Relaxed structures: BaAl2O4

In BaAl2O4, a fraction x of the Ba atoms was replaced by Pb. Every composition used one cell of 14 atoms with 2 of these sites, and the atoms and the lattice relaxed.

BaAl2O4 (Ama2), relaxed in r2SCAN (VASP):
{"group": "Ama2", "cell": {"a": 8.805, "b": 9.125, "c": 5.171}, "sites": [["Al", "8c", 0.0546, 0.3302, 0.0136], ["Ba", "4b", 0.25, 0.0031, 0.0024], ["O", "4a", 0, 0, 0.6406], ["O", "4b", 0.25, 0.3179, 0.069], ["O", "8c", 0.0256, 0.319, 0.6783]]}

BaAl2O4 (Ama2), relaxed in PBEsol (VASP):
{"group": "Ama2", "cell": {"a": 8.763, "b": 9.102, "c": 5.164}, "sites": [["Al", "8c", 0.0543, 0.3294, 0.0134], ["Ba", "4b", 0.25, 0.0026, 0.9973], ["O", "4a", 0, 0, 0.6434], ["O", "4b", 0.25, 0.3139, 0.079], ["O", "8c", 0.03, 0.3207, 0.6746]]}

BaAl2O4 (Ama2), relaxed in HSE06 (VASP):
{"group": "Ama2", "cell": {"a": 8.798, "b": 9.114, "c": 5.19}, "sites": [["Al", "8c", 0.0547, 0.3298, 0.0136], ["Ba", "4b", 0.25, 0.0012, 0.9995], ["O", "4a", 0, 0, 0.6393], ["O", "4b", 0.25, 0.3164, 0.0715], ["O", "8c", 0.027, 0.3184, 0.6791]]}

BaAl2O4 (Ama2), relaxed in LDA (SIESTA):
{"group": "Ama2", "cell": {"a": 8.681, "b": 9.027, "c": 5.084}, "sites": [["Al", "8c", 0.0534, 0.33, 0.0133], ["Ba", "4b", 0.25, 0.0054, 0.001], ["O", "4a", 0, 0, 0.6475], ["O", "4b", 0.25, 0.3161, 0.0756], ["O", "8c", 0.0277, 0.3226, 0.6725]]}

BaPbAl4O8 (Pm), relaxed in PBEsol (VASP):
{"group": "Pm", "cell": {"a": 5.135, "b": 8.596, "c": 5.269, "beta": 119.08}, "sites": [["Al", "2c", 0.3449, 0.1959, 0.6598], ["Al", "2c", 0.6831, 0.3053, 0.3441], ["Ba", "1b", 0.9954, 0.5, 0.001], ["O", "1a", 0.459, 0, 0.6797], ["O", "1b", 0.8081, 0.5, 0.423], ["O", "2c", 0.3539, 0.2841, 0.365], ["O", "2c", 0.6183, 0.2747, 0.9894], ["O", "2c", 0.9804, 0.1949, 0.6202], ["Pb", "1a", 0.9677, 0, 0.9391]]}

BaPbAl4O8 (Pm), relaxed in HSE06 (VASP):
{"group": "Pm", "cell": {"a": 5.158, "b": 8.618, "c": 5.276, "beta": 119.0}, "sites": [["Al", "2c", 0.3144, 0.3045, 0.6604], ["Al", "2c", 0.6613, 0.1941, 0.3441], ["Ba", "1a", 0.0094, 0, 0.004], ["O", "1a", 0.618, 0, 0.4221], ["O", "1b", 0.2225, 0.5, 0.6829], ["O", "2c", 0.0111, 0.2166, 0.3724], ["O", "2c", 0.3791, 0.2248, 0.9902], ["O", "2c", 0.6329, 0.3053, 0.6141], ["Pb", "1b", 0.9611, 0.5, 0.9284]]}

BaPbAl4O8 (Pm), relaxed in LDA (SIESTA):
{"group": "Pm", "cell": {"a": 5.052, "b": 8.49, "c": 5.187, "beta": 118.48}, "sites": [["Al", "2c", 0.3426, 0.1963, 0.6591], ["Al", "2c", 0.6844, 0.3035, 0.3439], ["Ba", "1b", 0.9975, 0.5, 0.9918], ["O", "1a", 0.4486, 0, 0.6623], ["O", "1b", 0.805, 0.5, 0.408], ["O", "2c", 0.3506, 0.2865, 0.3628], ["O", "2c", 0.6293, 0.2657, 0.992], ["O", "2c", 0.9818, 0.1995, 0.6314], ["Pb", "1a", 0.963, 0, 0.9596]]}

PbAl2O4 (Ama2), relaxed in r2SCAN (VASP):
{"group": "Ama2", "cell": {"a": 8.47, "b": 9.246, "c": 5.084}, "sites": [["Al", "8c", 0.0543, 0.3282, 0.0124], ["O", "4a", 0, 0, 0.6226], ["O", "4b", 0.25, 0.3144, 0.1301], ["O", "8c", 0.0552, 0.3091, 0.6685], ["Pb", "4b", 0.25, 0.4711, 0.481]]}

PbAl2O4 (Ama2), relaxed in HSE06 (VASP):
{"group": "Ama2", "cell": {"a": 8.488, "b": 9.27, "c": 5.102}, "sites": [["Al", "8c", 0.0542, 0.3284, 0.0124], ["O", "4a", 0, 0, 0.62], ["O", "4b", 0.25, 0.3149, 0.13], ["O", "8c", 0.0553, 0.3079, 0.6698], ["Pb", "4b", 0.25, 0.4668, 0.4813]]}
